Crystal record: Bi12SnO20 (I23)

The starting structure is a calculated one from the Materials Cloud three-dimensional crystals database, as copied in the data set Massive Atomic Diversity.

r2SCAN: meta-GGA DFT (our DFT code), gave the structure
PBEsol: plane-wave DFT (our DFT code), relaxed for itself
MACE-MPA-0+D3(BJ): machine-learned potential, relaxed for itself
HSE06: hybrid DFT (our DFT code), relaxed for itself

Computing times, on virtual CPUs of a shared AMD EPYC server
Method | k-points | One run
r2SCAN (our DFT code) | 3×3×3 | 82 s on 2 CPUs
r2SCAN (VASP) | 3×3×3 | not given
PBEsol (our DFT code) | 3×3×3 | 82 s on 1 CPU
TASK (VASP) | 3×3×3 | not given
mBJ (VASP) | 3×3×3 | not given
HSE06 (our DFT code) | 3×3×3 | 2.4 min on 6 CPUs
DSH (our DFT code) | 2×2×2 | 97 s on 2 CPUs
MACE-MPA-0+D3(BJ) | n/a | under 1 s on 1 CPU
One run is the wall time to compute the 33-atom cell from scratch, at fixed geometry with those k-points, plus any analysis of its bands, orbitals and charges, which differs between methods. One run of DSH (our DFT code) leaves out the run for its permittivity.

Property | Method and value
Formation energy (eV/atom) | r2SCAN gives −1.325, PBEsol gives −1.279, MACE-MPA-0+D3(BJ) gives −1.484, HSE06 gives −1.148
Bulk modulus (GPa) | PBEsol gives 58, MACE-MPA-0+D3(BJ) gives 55
Shear modulus (GPa) | PBEsol gives 34, MACE-MPA-0+D3(BJ) gives 32

At 0 K, PBEsol finds no imaginary vibration at the zone centre.

{"space_group": "I23 (No. 197)", "abc_angstrom": [10.26, 10.26, 10.26], "angles": [90, 90, 90], "sites": [["O", "8c", 0.3112, 0.3112, 0.3112], ["O", "8c", 0.1106, 0.1106, 0.1106], ["O", "24f", 0.0119, 0.2545, 0.3661], ["Sn", "2a", 0, 0, 0], ["Bi", "24f", 0.0153, 0.6802, 0.1767]]}

Sn has 4 O at 1.97 Å; Bi has 5 O at 2.07 to 2.60 Å.